Crystal record: ZrTi3Mo6Cr2 (R3m)

This crystal was modelled from Hf2Mo3Cr (R-3m) by replacing 25% of the Hf by Zr in an ordered pattern, then replacing Hf by Ti.

How was it computed?
The geometry is from r2SCAN (our DFT code, 500 eV cutoff) under symmetry constraints. Values from the hybrid HSE06 (our DFT code) and PBEsol (our DFT code) follow a separate relaxation.

Computing times, on virtual CPUs of a shared AMD EPYC server
Method | k-points | One run
r2SCAN (our DFT code) | 6×6×6 | 1.9 min on 1 CPU
PBEsol (our DFT code) | 6×6×6 | 56 s on 1 CPU
revTPSS (VASP) | 6×6×6 | not given
HSE06 (our DFT code) | 6×6×6 | 96 s on 12 CPUs
One run is the wall time to compute the 12-atom cell from scratch, at fixed geometry with those k-points, plus any analysis of its bands, orbitals and charges, which differs between methods.

The properties listed below are for a state with no moment on Cr. HSE06 tends to make a metal's bands too wide and its moments too large, so a GGA is often nearer to measurement. The density of states is a broadened average over interpolated bands, and can be 20% or more from the value at the Fermi level itself.

Where are the atoms?
The crystal is trigonal (R3m). Its primitive cell in POSCAR format:
ZrTi3Mo6Cr2
1.0
-2.6161 4.5312 0
2.6161 4.5312 0
0 -3.0208 -8.2404
Cr Mo Zr Ti
2 6 1 3
Direct
0.0001 0.0001 0.0002
0.4998 0.4998 0.4995
0.7508 0.7508 0.754
0.2489 0.2489 0.2461
0.7508 0.2524 0.754
0.2489 0.7482 0.2461
0.2524 0.7508 0.754
0.7482 0.2489 0.2461
0.8132 0.8132 0.4395
0.3123 0.3123 0.937
0.6862 0.6862 0.0586
0.1883 0.1883 0.565

What does the calculation predict?
Property | r2SCAN | HSE06 | PBEsol
Formation energy (eV/atom) | 0.021 | 0.165 | −0.023
Volume per atom (Å³) | 16.28 | 16.05 | 15.94
Bulk modulus (GPa) | n/a | n/a | 206
Density of states within 0.4 eV of E_F (states/eV per atom) | 0.63 | 0.44 | 0.70

It has no band gap in r2SCAN, and the states at the Fermi level are mainly Mo d, Ti d and Cr d. It has none in HSE06 either.

What is known of its stability?
At 0 K, r2SCAN finds no imaginary vibration at the zone centre. In r2SCAN it is unstable against its elements.